Computed properties of ZrScInAl (I4/mmm)

ZrScInAl was derived from Zr2InAl (P4/mmm) by replacing 50% of the Zr by Sc in an ordered pattern.

How was it computed?
Our DFT code relaxed the cell in r2SCAN, with our DFT code's soft PAW datasets, plane waves to 500 eV, Gaussian smearing of 0.1 eV. A copy was also relaxed with the hybrid HSE06 (our DFT code) and PBEsol (our DFT code).

Computing times, on virtual CPUs of a shared AMD EPYC server
Method | k-points | One run
r2SCAN (our DFT code) | 8×8×8 | 62 s on 1 CPU
r2SCAN (VASP) | 8×8×8 | not given
PBEsol (our DFT code) | 8×8×8 | 31 s on 1 CPU
TPSS (VASP) | 8×8×8 | not given
MS-B86bl (VASP) | 8×8×8 | not given
HSE06 (our DFT code) | 7×7×7 | 51 s on 8 CPUs
One run is the wall time to compute the 8-atom cell from scratch, at fixed geometry with those k-points, plus any analysis of its bands, orbitals and charges, which differs between methods.

HSE06 tends to make a metal's bands too wide and its moments too large, so a GGA is often nearer to measurement. The density of states is a broadened average over interpolated bands, and can be 20% or more from the value at the Fermi level itself.

Where are the atoms?
data_ZrScInAl
_symmetry_space_group_name_H-M 'I4/mmm'
_symmetry_Int_Tables_number 139
_cell_length_a 4.375
_cell_length_b 4.375
_cell_length_c 17.228
_cell_angle_alpha 90
_cell_angle_beta 90
_cell_angle_gamma 90
loop_
_atom_site_label
_atom_site_fract_x
_atom_site_fract_y
_atom_site_fract_z
Al1 0 0.5 0.25
Sc1 0 0 0.1363
Zr1 0 0 0.3705
In1 0 0.5 0

What is known of its stability?
At 0 K, r2SCAN finds no imaginary vibration at the zone centre. Its r2SCAN energy of mixing from Zr2InAl and Sc2InAl in the P4/mmm structure is +23 meV/atom.

What does the calculation predict?
Formation energy (eV/atom): r2SCAN gives −0.473, HSE06 gives −0.463, PBEsol gives −0.438
Volume per atom (Å³): r2SCAN gives 20.61, HSE06 gives 20.60, PBEsol gives 20.03
Bulk modulus (GPa): HSE06 gives 90, PBEsol gives 92
Density of states within 0.4 eV of E_F (states/eV per atom): r2SCAN gives 0.74, HSE06 gives 0.56, PBEsol gives 0.80
Shear modulus (GPa): HSE06 gives 55, PBEsol gives 51
Debye temperature from elasticity (K): HSE06 gives 378, PBEsol gives 363

It has no band gap in r2SCAN, and the states at the Fermi level are mainly Zr d and Sc d. It has none in HSE06 either.